Cubic KCr4Sb12 from first principles

The starting structure is that of KFe4Sb12 (Im-3), with Fe replaced by Cr.

VASP relaxed the atoms and the lattice in PBE, with PBE PAW potentials (K_sv, Cr_pv, Sb), a 520 eV cutoff, Gaussian smearing of 0.1 eV and 4×4×4 k-points along the computed cell's own vectors. The spins are collinear and spin–orbit coupling is left out, so no moment has an orbital part. An atom's moment is the part within a sphere round it, so the atoms' moments needn't add up to the cell's. In a test, such moments on V to Ni lay typically 0.2 to 0.4 μB from measured ordered moments. In a test, a search of spin orders like the one below ended with antiparallel spins for three in four known antiferromagnets, and with parallel ones for seven in eight ferromagnets.

Computing times, on virtual CPUs of a shared server
Method | k-points | Work | Runs | Total CPU time
PBE (VASP) | 4×4×4 | 1 cell of 17 atoms, relaxed | 4 | 66 min
A total includes any relaxation, mostly from another method's geometry, and further runs for band edges, spin states, other properties or references, whose cells and meshes can differ.

The PBE formation energy is against the pure elements, each relaxed by the same method, and has no fitted corrections. In a test on known compounds, such values lay typically 0.05 eV per atom from measured enthalpies, and over 0.18 in one case of ten. It doesn't show whether the crystal is stable against other compounds.

The crystal is cubic (Im-3). Its 17-atom cell in JSON:
{"lattice_angstrom": [[-4.7883, 4.7883, 4.7883], [4.7883, -4.7883, 4.7883], [4.7883, 4.7883, -4.7883]], "species": ["K", "Cr", "Cr", "Cr", "Cr", "Sb", "Sb", "Sb", "Sb", "Sb", "Sb", "Sb", "Sb", "Sb", "Sb", "Sb", "Sb"], "fractional": [[0.0, 0.0, 0.0], [0.5, 0.5, 0.5], [0.5, 0.0, 0.0], [0.0, 0.5, 0.0], [0.0, 0.0, 0.5], [0.8467, 0.6561, 0.5028], [0.1533, 0.3439, 0.4972], [0.1533, 0.6561, 0.8094], [0.8467, 0.3439, 0.1906], [0.6561, 0.5028, 0.8467], [0.3439, 0.4972, 0.1533], [0.6561, 0.8094, 0.1533], [0.3439, 0.1906, 0.8467], [0.5028, 0.8467, 0.6561], [0.4972, 0.1533, 0.3439], [0.1906, 0.8467, 0.3439], [0.8094, 0.1533, 0.6561]]}

Spin moments in μB, in the same order of atoms:
PBE: −0.01 2.74 2.74 2.74 2.74 −0.06 −0.06 −0.06 −0.06 −0.06 −0.06 −0.06 −0.06 −0.06 −0.06 −0.06 −0.06

Property | Method and value
Net spin moment of the 17-atom cell | PBE gives 10.97 μB
Formation energy | PBE gives −0.021 eV/atom
Volume | PBE gives 25.83 Å³ per atom

In PBE the state given has parallel spins, and no gap or one of under 0.1 eV. Its spins started with sizes of 3 μB on Cr. The crystal was first relaxed from a start with parallel spins, and two other patterns of signs were then tried at that geometry. The first state is the one given. The nearest other had antiparallel spins that cancel, and lay 28 meV per atom of Cr above it. An order that wasn't tried may lie lower. The relaxation kept the symmetry of the atoms and their starting spins. Any distortions of under 0.02 Å were then averaged out.